Relaxed structures: Co2GeSi

One point defect at a time was put into Co2GeSi: Co vacancy (next to 6 Co, 3 Ge and 4 Si); Si-on-Co antisite (next to 6 Co, 3 Ge and 4 Si); N interstitial. The perfect cell has 32 atoms. Its lattice was held, and the atoms relaxed.

A neutral Co vacancy (next to 6 Co, 3 Ge and 4 Si) in Co2GeSi (P21), 32-atom cell, relaxed in PBEsol:
31
Lattice="4.4637 4.4753 -4.4525 4.4637 -4.4753 -4.4525 -4.5064 -4.4753 -4.4946" pbc="T T T"
Co 2.689 -6.082 -10.565
Ge 2.651 -3.754 -9.662
Co -0.502 -5.083 -8.302
Ge 6.204 -1.586 -8.258
Co 3.989 -0.653 -8.286
Co -0.501 -0.645 -8.303
Ge 1.778 -6.007 -8.218
Ge 1.799 -1.545 -8.232
Si -0.423 -7.428 -7.438
Si -0.419 -2.946 -7.408
Si 4.087 -2.919 -7.397
Si 4.047 1.516 -7.373
Co 1.702 -3.833 -7.309
Co 1.669 0.629 -7.279
Co 6.177 0.635 -7.306
Co -1.695 -6.093 -6.11
Co 2.695 -6.079 -6.072
Co 2.735 -1.592 -6.076
Si 0.408 -5.213 -5.978
Si 0.362 -0.753 -6.016
Si 4.854 -0.688 -5.971
Ge -1.837 -3.777 -5.198
Ge 2.647 -3.761 -5.167
Co 0.432 -2.867 -5.103
Co 4.937 -2.87 -5.105
Ge 2.562 0.739 -5.138
Co 4.927 1.619 -5.116
Co -0.487 -0.59 -3.836
Ge 1.8 -1.525 -3.747
Co 1.711 0.642 -2.853
Si 0.376 -0.707 -1.539

A neutral Si-on-Co antisite (next to 6 Co, 3 Ge and 4 Si) in Co2GeSi (P21), 32-atom cell, relaxed in PBEsol:
32
Lattice="4.4637 4.4753 -4.4525 4.4637 -4.4753 -4.4525 -4.5064 -4.4753 -4.4946" pbc="T T T"
Co 2.702 -6.091 -10.509
Co 2.865 -1.669 -10.529
Co 7.081 -1.613 -10.489
Ge 2.467 -3.845 -9.66
Si 4.814 -2.855 -9.685
Co -0.458 -5.127 -8.273
Co 4.042 -0.757 -8.306
Co -0.466 -0.65 -8.297
Ge 1.793 -6.017 -8.21
Ge 1.803 -1.515 -8.23
Ge 6.324 -1.535 -8.153
Si -0.519 -7.427 -7.581
Co 1.753 -3.783 -7.359
Si -0.421 -2.944 -7.412
Si 4.021 1.539 -7.375
Si 4.057 -2.933 -7.283
Co 6.157 0.662 -7.323
Co 1.601 0.687 -7.175
Si 0.393 -5.013 -6.055
Si 0.377 -0.847 -6.053
Co 2.692 -1.57 -6.047
Si 4.849 -0.73 -6.008
Ge -1.836 -3.807 -5.157
Ge 2.627 -3.782 -5.172
Co 0.413 -2.891 -5.077
Co 4.954 -2.886 -5.132
Ge 2.746 0.679 -5.134
Co 4.9 1.667 -5.134
Co -0.442 -0.501 -3.882
Ge 1.797 -1.52 -3.727
Co 1.749 0.642 -2.855
Si 0.364 -0.698 -1.564

A neutral N interstitial in Co2GeSi (P21), 32-atom cell, relaxed in PBEsol:
33
Lattice="4.4637 4.4753 -4.4525 4.4637 -4.4753 -4.4525 -4.5064 -4.4753 -4.4946" pbc="T T T"
Si 4.05 -2.983 -11.881
Co 2.701 -1.653 -10.558
Co 2.431 -6.114 -10.458
Ge 2.612 -3.839 -9.664
Co 4.873 -2.964 -9.631
Co -0.505 -0.515 -8.468
Co -0.515 -5.213 -8.317
Ge 1.802 -1.576 -8.265
Ge 6.243 -1.558 -8.27
Co 3.991 -0.691 -8.293
Ge 1.76 -6.062 -8.205
Co 1.701 -3.884 -7.359
Si -0.418 -3.17 -7.423
Si 4.067 -2.972 -7.418
Co 1.738 0.613 -7.353
Si 4.048 1.468 -7.386
Co 6.2 0.581 -7.315
N -0.46 -1.515 -6.915
Co 2.715 -6.112 -6.099
Co 2.722 -1.609 -6.104
Si 0.372 -5.246 -6.013
Si 4.819 -0.73 -6.014
Si 0.602 -0.695 -5.827
Ge -1.865 -3.849 -5.212
Ge 2.61 -3.776 -5.245
Co 4.923 -2.912 -5.157
Ge 2.693 0.71 -5.171
Co 4.935 1.571 -5.138
Co 0.414 -2.991 -5.047
Co -0.469 -0.667 -3.805
Ge 1.813 -1.615 -3.737
Co 1.768 0.638 -2.9
Si 0.403 -0.749 -1.606
